Relaxed structures: HfPt2S2Se4

In HfPt2S2Se4, one S atom in 8 (next to 3 Hf) was replaced by P or Cl. All runs used one cell of 36 atoms, in which the atoms and the lattice relaxed.

HfPt2S2Se4 (P3m1), relaxed in rVV10:
{"group": "P3m1", "cell": {"a": 3.748, "c": 16.667}, "sites": [["Hf", "1a", 0, 0, 0.3448], ["Pt", "1a", 0, 0, 0.668], ["Pt", "1a", 0, 0, 0.9899], ["S", "1b", "1/3", "2/3", 0.5953], ["S", "1c", "2/3", "1/3", 0.4279], ["Se", "1b", "1/3", "2/3", 0.2463], ["Se", "1b", "1/3", "2/3", 0.9088], ["Se", "1c", "2/3", "1/3", 0.0715], ["Se", "1c", "2/3", "1/3", 0.7476]]}

P substituting for S (next to 3 Hf) in HfPt2S2Se4 (P3m1), 1 in 8, relaxed in r2SCAN+D3(BJ):
{"group": "P3m1", "cell": {"a": 7.372, "c": 16.243}, "sites": [["Hf", "1c", "2/3", "1/3", 0.6567], ["Hf", "3d", 0.1642, 0.3285, 0.6556], ["P", "1a", 0, 0, 0.5678], ["Pt", "1c", "2/3", "1/3", 0.0079], ["Pt", "1c", "2/3", "1/3", 0.3332], ["Pt", "3d", 0.1666, 0.3332, 0.3332], ["Pt", "3d", "1/6", "1/3", 0.0081], ["S", "1b", "1/3", "2/3", 0.4057], ["S", "3d", 0.3325, 0.1663, 0.4061], ["S", "3d", 0.501, 0.002, 0.5723], ["Se", "1a", 0, 0, 0.2538], ["Se", "1a", 0, 0, 0.927], ["Se", "1b", "1/3", "2/3", 0.0889], ["Se", "1b", "1/3", "2/3", 0.7552], ["Se", "3d", 0.0002, 0.5001, 0.2538], ["Se", "3d", 0.0003, 0.5001, 0.9267], ["Se", "3d", 0.3335, 0.1668, 0.0889], ["Se", "3d", 0.3339, 0.167, 0.7566]]}

P substituting for S (next to 3 Hf) in HfPt2S2Se4 (P3m1), 1 in 8, relaxed in rVV10:
{"group": "P3m1", "cell": {"a": 7.519, "c": 16.254}, "sites": [["Hf", "1c", "2/3", "1/3", 0.6561], ["Hf", "3d", 0.1638, 0.3276, 0.6553], ["P", "1a", 0, 0, 0.5677], ["Pt", "1c", "2/3", "1/3", 0.008], ["Pt", "1c", "2/3", "1/3", 0.3329], ["Pt", "3d", 0.1666, 0.3333, 0.3329], ["Pt", "3d", 0.1667, 0.3333, 0.0082], ["S", "1b", "1/3", "2/3", 0.4068], ["S", "3d", 0.3325, 0.1663, 0.4072], ["S", "3d", 0.5009, 0.0018, 0.5723], ["Se", "1a", 0, 0, 0.2518], ["Se", "1a", 0, 0, 0.9253], ["Se", "1b", "1/3", "2/3", 0.0909], ["Se", "1b", "1/3", "2/3", 0.7564], ["Se", "3d", 0.0002, 0.5001, 0.2517], ["Se", "3d", 0.0004, 0.5002, 0.925], ["Se", "3d", 0.3335, 0.1668, 0.0909], ["Se", "3d", 0.3341, 0.1671, 0.7578]]}

Cl substituting for S (next to 3 Hf) in HfPt2S2Se4 (P3m1), 1 in 8, relaxed in r2SCAN+D3(BJ):
{"group": "P3m1", "cell": {"a": 7.336, "c": 16.885}, "sites": [["Cl", "1a", 0, 0, 0.5695], ["Hf", "1c", "2/3", "1/3", 0.6564], ["Hf", "3d", 0.1725, 0.345, 0.6588], ["Pt", "1c", "2/3", "1/3", 0.0095], ["Pt", "1c", "2/3", "1/3", 0.3321], ["Pt", "3d", 0.1666, 0.3333, 0.0094], ["Pt", "3d", 0.1667, 0.3334, 0.3317], ["S", "1b", "1/3", "2/3", 0.4024], ["S", "3d", 0.0018, 0.5009, 0.5736], ["S", "3d", 0.3329, 0.1665, 0.4024], ["Se", "1a", 0, 0, 0.2545], ["Se", "1a", 0, 0, 0.9304], ["Se", "1b", "1/3", "2/3", 0.0879], ["Se", "1b", "1/3", "2/3", 0.7562], ["Se", "3d", 0.3305, 0.1652, 0.7513], ["Se", "3d", 0.3332, 0.1666, 0.0879], ["Se", "3d", 0.5001, 0.0002, 0.9305], ["Se", "3d", 0.5002, 0.0004, 0.2548]]}

Cl substituting for S (next to 3 Hf) in HfPt2S2Se4 (P3m1), 1 in 8, relaxed in rVV10:
{"group": "P3m1", "cell": {"a": 7.485, "c": 16.732}, "sites": [["Cl", "1a", 0, 0, 0.5676], ["Hf", "1c", "2/3", "1/3", 0.6556], ["Hf", "3d", 0.1731, 0.3461, 0.658], ["Pt", "1c", "2/3", "1/3", 0.0102], ["Pt", "1c", "2/3", "1/3", 0.332], ["Pt", "3d", 0.1666, 0.3332, 0.01], ["Pt", "3d", 0.1667, 0.3334, 0.3316], ["S", "1b", "1/3", "2/3", 0.4043], ["S", "3d", 0.0016, 0.5008, 0.572], ["S", "3d", 0.333, 0.1665, 0.4042], ["Se", "1a", 0, 0, 0.2521], ["Se", "1a", 0, 0, 0.9284], ["Se", "1b", "1/3", "2/3", 0.0911], ["Se", "1b", "1/3", "2/3", 0.758], ["Se", "3d", 0.3301, 0.165, 0.7525], ["Se", "3d", 0.3332, 0.1666, 0.091], ["Se", "3d", 0.5001, 0.0003, 0.2523], ["Se", "3d", 0.5002, 0.0003, 0.9286]]}
